Tetragonal CuCo2Pd from first principles

This crystal was modelled from MnCo2Ni (Pmm2; itself made from NiFe by substitution) by replacing Ni by Pd, then replacing Mn by Cu.

Method
PBE: plane-wave DFT (VASP), gave the structure
SevenNet-0: machine-learned potential, relaxed for itself
r2SCAN: meta-GGA DFT (our DFT code), at the PBE geometry
LDA: plane-wave DFT (our DFT code), relaxed for itself

Computing times, on virtual CPUs of a shared Intel Xeon (Granite Rapids) server
Method | k-points | One run
PBE (VASP) | 13×13×5 | not given
LDA (our DFT code) | 13×13×5 | 88 s on 1 CPU
r2SCAN (our DFT code) | 13×13×5 | 2.4 min on 1 CPU
SevenNet-0 | n/a | under 1 s on 1 CPU
One run is the wall time to compute the 4-atom cell from scratch, at fixed geometry with those k-points, plus any analysis of its bands, orbitals and charges, which differs between methods.

The density of states is a broadened average over interpolated bands, and can be 20% or more from the value at the Fermi level itself. The Fermi velocity is from interpolated bands, which at times puts it 10 to 20% too low. Bulk CuCo2Pd was computed with parallel spins. At its relaxed geometry under PBE, one antiparallel start ends about 240 meV per magnetic atom higher, and no other order was tried.

Structure
data_CuCo2Pd
_symmetry_space_group_name_H-M 'P4mm'
_symmetry_Int_Tables_number 99
_cell_length_a 2.65
_cell_length_b 2.65
_cell_length_c 7.055
_cell_angle_alpha 90
_cell_angle_beta 90
_cell_angle_gamma 90
loop_
_atom_site_label
_atom_site_fract_x
_atom_site_fract_y
_atom_site_fract_z
Cu1 0 0 0.5158
Co1 0 0 0.9771
Co2 0.5 0.5 0.7616
Pd1 0.5 0.5 0.2454

Properties
Property | PBE | SevenNet-0 | r2SCAN | LDA
Formation energy (eV/atom) | 0.049 | 0.040 | n/a | 0.066
Spin moment per atom (μB) | 0.90 | n/a | 0.98 | 0.84
Volume per atom (Å³) | 12.39 | 12.30 | n/a | 11.39
Bulk modulus (GPa) | n/a | 147 | n/a | n/a
Density of states at E_F (states/eV per atom) | 0.90 | n/a | 0.64 | 0.85
Mean Fermi velocity (10⁵ m/s) | 3.3 | n/a | 4.3 | 3.4

It has no band gap in PBE, and the states at the Fermi level are mainly Co d.

Stability
At 0 K, SevenNet-0 finds no imaginary vibration in a supercell of 64 atoms. In PBE it is unstable against its elements.